Zr3TaNi2 (Fmm2)

The starting structure is a calculated one from the Open Quantum Materials Database.

How was it computed?
The geometry is from r2SCAN (our DFT code, 500 eV cutoff) under symmetry constraints. Values from the hybrid HSE06 (our DFT code) follow a separate relaxation.

Computing times, on virtual CPUs of a shared AMD EPYC server
Method | k-points | One run
r2SCAN (our DFT code) | 9×9×9 | 2.4 min on 1 CPU
r2SCAN+rVV10 (our DFT code) | 9×9×9 | 66 s on 1 CPU
mBEEF (VASP) | 9×9×9 | not given
HSE06 (our DFT code) | 7×7×7 | 96 s on 4 CPUs
HSEsol (our DFT code) | 7×7×7 | 80 s on 4 CPUs
PBEsol+DMFT (w2dynamics) | 8×8×8 | not given
One run is the wall time to compute the 6-atom cell from scratch, at fixed geometry with those k-points, plus any analysis of its bands, orbitals and charges, which differs between methods. DMFT's k-points and times are for primitive cells, which can have fewer atoms, and one run covers its bands and all the iterations of its loop.

The properties listed below are for a state with no moment on Ni. The plasma energy is the unscreened one, from the bands' slopes on the Fermi surface, which was sampled on a fine grid of its own, and not on the k-mesh. It is not the plasmon's energy, which is shifted by transitions between bands. Among metals that have been measured, Drude fits to optical data mostly come within 10% of such values for simple and noble metals. They are up to about 40% lower for transition metals and their compounds, and lower still for strongly correlated ones. The mean over directions is a root mean square. Spin-orbit coupling can matter with Ta: in tests on metals with 5d elements, it lowered the plasma energy by 5% typically and 17% at most. The resistivity is only the part that phonons cause in a perfect, ordered crystal, by the Boltzmann equation with harmonic phonons and no thermal expansion. In tests, half of 74 compounds measured 1.1 to 2 times r2SCAN's value, or 1.2 to 2.1 times PBEsol's, in part from their defects. A quarter measured more, carbides often several times as much, and a few about a third less than was computed. Spin-orbit coupling is left out, and can matter with Ta: in tests with Ta, W, Re, Ir and Pt, leaving it out put the resistivity 4 to 36% low. With a mean free path under about 3 nm a real metal's resistivity begins to saturate. That is left out, and may be why PBEsol puts titanium's and vanadium's about 25% high. Vanadium's is 60% high in r2SCAN, which makes its coupling too strong. The mean over directions is the inverse of the mean conductivity, and is near a polycrystal's value. HSE06 tends to make a metal's bands too wide and its moments too large, so a GGA is often nearer to measurement.

What does the calculation predict?
Formation energy (eV/atom): r2SCAN gives −0.262, HSE06 gives −0.230
Volume per atom (Å³): r2SCAN gives 17.44, HSE06 gives 17.40
Resistivity from phonons at 300 K (mean over directions), in μΩ cm: r2SCAN gives 68.9
Drude plasma energy (mean over directions), in eV: r2SCAN gives 2.98

It has no band gap in r2SCAN. It has none in HSE06 or HSEsol either. PBEsol in our DFT code disagrees on the resistivity from phonons at 300 K (mean over directions), giving 47.1 μΩ cm. Dynamical mean-field theory (PBEsol+DMFT in w2dynamics; U = 8.5 eV and J = 0.93 eV on Ni d) describes the paramagnet at 600 K. Such results depend on U and J. The paramagnet is a Fermi liquid. It has a mass enhancement of 1.0 and no large unscreened d moment.

What is known of its stability?
At 0 K, r2SCAN finds no imaginary vibration in a supercell of 48 atoms.

Where are the atoms?
Orthorhombic, Fmm2 (No. 42), with a = 5.126 Å, b = 8.911 Å, c = 9.162 Å
Ni 8b (1/4, 1/4, 0.409)
Zr 4a (0, 0, 0.000), 8c (0, 0.338, 0.162)
Ta 4a (0, 0, 0.323)